Tetragonal NbAg2Au from first principles

NbAg2Au was derived from TiAu3 (I4/mmm) by replacing 66.7% of the Au by Ag in an ordered pattern, then replacing Ti by Nb.

Structure relaxed by PBEsol in our DFT code. Relaxed separately: the hybrid HSE06 (our DFT code), the machine-learned potential MACE-MPA-0 and r2SCAN (our DFT code).

Computing times, on virtual CPUs of a shared AMD EPYC server
Method | k-points | One run
PBEsol (our DFT code) | 13×13×13 | 39 s on 1 CPU
r2SCAN (our DFT code) | 13×13×13 | 32 s on 1 CPU
HSE06 (our DFT code) | 11×11×11 | 56 s on 12 CPUs
MACE-MPA-0 | n/a | under 1 s on 1 CPU
PBEsol+DMFT (w2dynamics) | 14×14×14 | not given
One run is the wall time to compute the 4-atom cell from scratch, at fixed geometry with those k-points, plus any analysis of its bands, orbitals and charges, which differs between methods. DMFT's k-points and times are for primitive cells, which can have fewer atoms, and one run covers its bands and all the iterations of its loop.

HSE06 tends to make a metal's bands too wide and its moments too large, so a GGA is often nearer to measurement. The density of states is a broadened average over interpolated bands, and can be 20% or more from the value at the Fermi level itself.

The crystal is tetragonal (I4/mmm). Its primitive cell in POSCAR format:
NbAg2Au
1.0
-2.123 2.123 3.7207
2.123 -2.123 3.7207
2.123 2.123 -3.7207
Nb Au Ag
1 1 2
Direct
0 0 0
0.5 0.5 0
0.75 0.25 0.5
0.25 0.75 0.5

Property | Method and value
Formation energy (eV/atom) | PBEsol gives 0.210, HSE06 gives 0.323, MACE-MPA-0 gives 0.243, r2SCAN gives 0.270
Volume per atom (Å³) | PBEsol gives 16.77, HSE06 gives 17.19, MACE-MPA-0 gives 17.94, r2SCAN gives 17.21
Bulk modulus (GPa) | PBEsol gives 168, MACE-MPA-0 gives 128, r2SCAN gives 155
Density of states at E_F (states/eV per atom) | PBEsol gives 0.53, HSE06 gives 0.40, r2SCAN gives 0.56
Shear modulus (GPa) | PBEsol gives 46, MACE-MPA-0 gives 38, r2SCAN gives 43
Debye temperature from elasticity (K) | PBEsol gives 251, MACE-MPA-0 gives 230, r2SCAN gives 243

It has no band gap in PBEsol, and the states at the Fermi level are mainly Nb d. It has none in HSE06 either. r2SCAN-L in the program VASP has no result, as it failed a test of convergence. Dynamical mean-field theory (PBEsol+DMFT in w2dynamics; U = 3 eV and J = 0.48 eV on Nb d) describes the paramagnet at 600 K. Such results depend on U and J. The paramagnet is a Fermi liquid. It has a mass enhancement of 1.2 and no large unscreened d moment.

At 0 K, PBEsol finds no imaginary vibration at the zone centre. In PBEsol it is unstable against its elements.